Relaxed structures: NiAu4Cu2

In NiAu4Cu2, every Au atom was replaced by Zn, Ag or In. Each began in the structure of NiAu4Cu2, and the atoms and the lattice relaxed within its symmetry.

NiZn4Cu2 (I4/mmm), relaxed in r2SCAN:
{"group": "I4/mmm", "cell": {"a": 5.276, "c": 6.751}, "sites": [["Cu", "4c", 0, 0.5, 0], ["Ni", "2a", 0, 0, 0], ["Zn", "8f", 0.25, 0.25, 0.25]]}

NiZn4Cu2 (I4/mmm), relaxed in PBEsol:
{"group": "I4/mmm", "cell": {"a": 5.246, "c": 6.75}, "sites": [["Cu", "4c", 0, 0.5, 0], ["Ni", "2a", 0, 0, 0], ["Zn", "8f", 0.25, 0.25, 0.25]]}

NiZn4Cu2 (I4/mmm), relaxed in HSE06:
{"group": "I4/mmm", "cell": {"a": 5.408, "c": 6.685}, "sites": [["Cu", "4c", 0, 0.5, 0], ["Ni", "2a", 0, 0, 0], ["Zn", "8f", 0.25, 0.25, 0.25]]}

NiAg4Cu2 (I4/mmm), unstable to distortion according to a learned potential, relaxed in PBEsol:
{"group": "I4/mmm", "cell": {"a": 5.536, "c": 7.011}, "sites": [["Ag", "8f", 0.25, 0.25, 0.25], ["Cu", "4c", 0, 0.5, 0], ["Ni", "2a", 0, 0, 0]]}

NiAg4Cu2 (I4/mmm), unstable to distortion according to a learned potential, relaxed in HSE06:
{"group": "I4/mmm", "cell": {"a": 5.62, "c": 7.194}, "sites": [["Ag", "8f", 0.25, 0.25, 0.25], ["Cu", "4c", 0, 0.5, 0], ["Ni", "2a", 0, 0, 0]]}

NiIn4Cu2 (I4/mmm), unstable to distortion according to a learned potential, relaxed in PBEsol:
{"group": "I4/mmm", "cell": {"a": 6.226, "c": 6.368}, "sites": [["Cu", "4c", 0, 0.5, 0], ["In", "8f", 0.25, 0.25, 0.25], ["Ni", "2a", 0, 0, 0]]}

NiIn4Cu2 (I4/mmm), unstable to distortion according to a learned potential, relaxed in HSE06:
{"group": "I4/mmm", "cell": {"a": 6.278, "c": 6.439}, "sites": [["Cu", "4c", 0, 0.5, 0], ["In", "8f", 0.25, 0.25, 0.25], ["Ni", "2a", 0, 0, 0]]}

NiZn4Cu2 (I4/mmm), held on the lattice of NiAu4Cu2, spin-polarized, relaxed in r2SCAN:
{"group": "I4/mmm", "cell": {"a": 5.615, "c": 7.005}, "sites": [["Cu", "4c", 0, 0.5, 0], ["Ni", "2a", 0, 0, 0], ["Zn", "8f", 0.25, 0.25, 0.25]]}

NiZn4Cu2 (I4/mmm), held on the lattice of NiAu4Cu2, spin-polarized, relaxed in PBEsol:
{"group": "I4/mmm", "cell": {"a": 5.568, "c": 6.973}, "sites": [["Cu", "4c", 0, 0.5, 0], ["Ni", "2a", 0, 0, 0], ["Zn", "8f", 0.25, 0.25, 0.25]]}
